Relaxed structures: TiRhCu4

In TiRhCu4, one Ti atom in 4 was replaced by Sc, Nb or Hf. All runs used one cell of 24 atoms, in which the atoms and the lattice relaxed.

TiRhCu4 (F-43m), relaxed in N12 (VASP):
{"group": "F-43m", "cell": {"a": 6.7}, "sites": [["Cu", "16e", 0.1248, 0.1248, 0.3752], ["Rh", "4d", 0.25, 0.25, 0.75], ["Ti", "4a", 0, 0, 0]]}

TiRhCu4 (F-43m), relaxed in r2SCAN+SOC (our DFT code):
{"group": "F-43m", "cell": {"a": 6.693}, "sites": [["Cu", "16e", 0.1248, 0.1248, 0.3752], ["Rh", "4d", 0.25, 0.25, 0.75], ["Ti", "4a", 0, 0, 0]]}

Sc substituting for Ti in TiRhCu4 (F-43m), 1 in 4, relaxed in r2SCAN (our DFT code):
{"group": "P-43m", "cell": {"a": 6.724}, "sites": [["Cu", "4e", 0.3752, 0.3752, 0.3752], ["Cu", "12i", 0.1259, 0.1259, 0.3774], ["Rh", "4e", 0.2551, 0.2551, 0.7449], ["Sc", "1a", 0, 0, 0], ["Ti", "3c", 0, 0.5, 0.5]]}

Sc substituting for Ti in TiRhCu4 (F-43m), 1 in 4, relaxed in PBEsol (our DFT code):
{"group": "P-43m", "cell": {"a": 6.693}, "sites": [["Cu", "4e", 0.3753, 0.3753, 0.3753], ["Cu", "12i", 0.1258, 0.1258, 0.3773], ["Rh", "4e", 0.2548, 0.2548, 0.7452], ["Sc", "1a", 0, 0, 0], ["Ti", "3c", 0, 0.5, 0.5]]}

Sc substituting for Ti in TiRhCu4 (F-43m), 1 in 4, relaxed in N12 (VASP):
{"group": "P-43m", "cell": {"a": 6.73}, "sites": [["Cu", "4e", 0.3753, 0.3753, 0.3753], ["Cu", "12i", 0.1258, 0.1258, 0.3774], ["Rh", "4e", 0.2553, 0.2553, 0.7447], ["Sc", "1a", 0, 0, 0], ["Ti", "3c", 0, 0.5, 0.5]]}

Sc substituting for Ti in TiRhCu4 (F-43m), 1 in 4, relaxed in r2SCAN+SOC (our DFT code):
{"group": "P-43m", "cell": {"a": 6.723}, "sites": [["Cu", "4e", 0.3752, 0.3752, 0.3752], ["Cu", "12i", 0.1259, 0.1259, 0.3774], ["Rh", "4e", 0.2552, 0.2552, 0.7448], ["Sc", "1a", 0, 0, 0], ["Ti", "3c", 0, 0.5, 0.5]]}

Sc substituting for Ti in TiRhCu4 (F-43m), 1 in 4, relaxed in HSE06 (our DFT code):
{"group": "P-43m", "cell": {"a": 6.764}, "sites": [["Cu", "4e", 0.3751, 0.3751, 0.3751], ["Cu", "12i", 0.1259, 0.1259, 0.3776], ["Rh", "4e", 0.2561, 0.2561, 0.7439], ["Sc", "1a", 0, 0, 0], ["Ti", "3c", 0, 0.5, 0.5]]}

Nb substituting for Ti in TiRhCu4 (F-43m), 1 in 4, relaxed in r2SCAN (our DFT code):
{"group": "P-43m", "cell": {"a": 6.7}, "sites": [["Cu", "4e", 0.3754, 0.3754, 0.3754], ["Cu", "12i", 0.1255, 0.1255, 0.3765], ["Nb", "1a", 0, 0, 0], ["Rh", "4e", 0.2478, 0.2478, 0.7522], ["Ti", "3c", 0, 0.5, 0.5]]}

Nb substituting for Ti in TiRhCu4 (F-43m), 1 in 4, relaxed in PBEsol (our DFT code):
{"group": "P-43m", "cell": {"a": 6.671}, "sites": [["Cu", "4e", 0.3754, 0.3754, 0.3754], ["Cu", "12i", 0.1255, 0.1255, 0.3764], ["Nb", "1a", 0, 0, 0], ["Rh", "4e", 0.2479, 0.2479, 0.7521], ["Ti", "3c", 0, 0.5, 0.5]]}

Nb substituting for Ti in TiRhCu4 (F-43m), 1 in 4, relaxed in N12 (VASP):
{"group": "P-43m", "cell": {"a": 6.706}, "sites": [["Cu", "4e", 0.3755, 0.3755, 0.3755], ["Cu", "12i", 0.1255, 0.1255, 0.3764], ["Nb", "1a", 0, 0, 0], ["Rh", "4e", 0.247, 0.247, 0.753], ["Ti", "3c", 0, 0.5, 0.5]]}

Nb substituting for Ti in TiRhCu4 (F-43m), 1 in 4, relaxed in r2SCAN+SOC (our DFT code):
{"group": "P-43m", "cell": {"a": 6.7}, "sites": [["Cu", "4e", 0.3754, 0.3754, 0.3754], ["Cu", "12i", 0.1255, 0.1255, 0.3764], ["Nb", "1a", 0, 0, 0], ["Rh", "4e", 0.2478, 0.2478, 0.7522], ["Ti", "3c", 0, 0.5, 0.5]]}

Nb substituting for Ti in TiRhCu4 (F-43m), 1 in 4, relaxed in HSE06 (our DFT code):
{"group": "P-43m", "cell": {"a": 6.731}, "sites": [["Cu", "4e", 0.3754, 0.3754, 0.3754], ["Cu", "12i", 0.1254, 0.1254, 0.3764], ["Nb", "1a", 0, 0, 0], ["Rh", "4e", 0.2473, 0.2473, 0.7527], ["Ti", "3c", 0, 0.5, 0.5]]}

Hf substituting for Ti in TiRhCu4 (F-43m), 1 in 4, relaxed in r2SCAN (our DFT code):
{"group": "P-43m", "cell": {"a": 6.72}, "sites": [["Cu", "4e", 0.3755, 0.3755, 0.3755], ["Cu", "12i", 0.1261, 0.1261, 0.3776], ["Hf", "1a", 0, 0, 0], ["Rh", "4e", 0.2515, 0.2515, 0.7485], ["Ti", "3c", 0, 0.5, 0.5]]}

Hf substituting for Ti in TiRhCu4 (F-43m), 1 in 4, relaxed in PBEsol (our DFT code):
{"group": "P-43m", "cell": {"a": 6.691}, "sites": [["Cu", "4e", 0.3755, 0.3755, 0.3755], ["Cu", "12i", 0.126, 0.126, 0.3775], ["Hf", "1a", 0, 0, 0], ["Rh", "4e", 0.2515, 0.2515, 0.7485], ["Ti", "3c", 0, 0.5, 0.5]]}

Hf substituting for Ti in TiRhCu4 (F-43m), 1 in 4, relaxed in N12 (VASP):
{"group": "P-43m", "cell": {"a": 6.725}, "sites": [["Cu", "4e", 0.3755, 0.3755, 0.3755], ["Cu", "12i", 0.1259, 0.1259, 0.3774], ["Hf", "1a", 0, 0, 0], ["Rh", "4e", 0.251, 0.251, 0.749], ["Ti", "3c", 0, 0.5, 0.5]]}

Hf substituting for Ti in TiRhCu4 (F-43m), 1 in 4, relaxed in r2SCAN+SOC (our DFT code):
{"group": "P-43m", "cell": {"a": 6.72}, "sites": [["Cu", "4e", 0.3755, 0.3755, 0.3755], ["Cu", "12i", 0.126, 0.126, 0.3775], ["Hf", "1a", 0, 0, 0], ["Rh", "4e", 0.2515, 0.2515, 0.7485], ["Ti", "3c", 0, 0.5, 0.5]]}

Hf substituting for Ti in TiRhCu4 (F-43m), 1 in 4, relaxed in HSE06 (our DFT code):
{"group": "P-43m", "cell": {"a": 6.758}, "sites": [["Cu", "4e", 0.3754, 0.3754, 0.3754], ["Cu", "12i", 0.1261, 0.1261, 0.3779], ["Hf", "1a", 0, 0, 0], ["Rh", "4e", 0.2517, 0.2517, 0.7483], ["Ti", "3c", 0, 0.5, 0.5]]}

Hf substituting for Ti in TiRhCu4 (F-43m), 1 in 4, relaxed in HISS (our DFT code):
{"group": "P-43m", "cell": {"a": 6.741}, "sites": [["Cu", "4e", 0.3753, 0.3753, 0.3753], ["Cu", "12i", 0.1261, 0.1261, 0.3779], ["Hf", "1a", 0, 0, 0], ["Rh", "4e", 0.2519, 0.2519, 0.7481], ["Ti", "3c", 0, 0.5, 0.5]]}
